Computed properties of La4Y2Sn3N2 (Imm2)

This crystal was built from La6Sn3O2 (I4/mmm) by replacing O by N, then replacing 33.3% of the La by Y in an ordered pattern.

r2SCAN: meta-GGA DFT (VASP), gave the structure
PBEsol: plane-wave DFT (VASP), relaxed for itself
SevenNet-0: machine-learned potential, relaxed for itself

Computing times, on virtual CPUs of a shared Intel Xeon server
Method | k-points | One run
r2SCAN (VASP) | 6×6×6 | 4.2 min on 16 CPUs
PBEsol (VASP) | 6×6×6 | 3.2 min on 12 CPUs
HSE06 (VASP) | 6×6×6 | 81 min on 16 CPUs
SevenNet-0 | n/a | under 1 s on 1 CPU
One run is the wall time to compute the 11-atom cell from scratch, at fixed geometry with those k-points, plus any analysis of its bands, orbitals and charges, which differs between methods. HSE06 (VASP) takes its exact exchange from every second k-point along each axis.

The crystal is orthorhombic (Imm2). Its primitive cell in POSCAR format:
La4Y2Sn3N2
1.0
0 -4.9074 0
-4.8985 0 0
2.4492 -2.4537 -12.9396
N Sn Y La
2 3 2 4
Direct
0.3912 0.6088 0.2177
0.604 0.396 0.7921
0.0027 0.9973 0.9945
0.1781 0.8219 0.6438
0.8234 0.1766 0.3532
0.3054 0.6946 0.3891
0.5891 0.9109 0.8218
0.6952 0.3048 0.6097
0.4164 0.0836 0.1671
0.0829 0.4171 0.8342
0.9116 0.5884 0.1769

At 0 K, SevenNet-0 finds it unstable, with imaginary vibration in a supercell of 44 atoms (down to 30i cm⁻¹). Its r2SCAN energy of mixing from La6Sn3N2 and Y6Sn3N2 in the I4/mmm structure is +37 meV/atom.

Property | Method and value
Formation energy (eV/atom) | r2SCAN gives −1.182, PBEsol gives −1.041, SevenNet-0 gives −1.039
Volume per atom (Å³) | r2SCAN gives 28.28, PBEsol gives 27.18, SevenNet-0 gives 28.48
Bulk modulus (GPa) | SevenNet-0 gives 49

It has no band gap in r2SCAN. It has none in HSE06 either.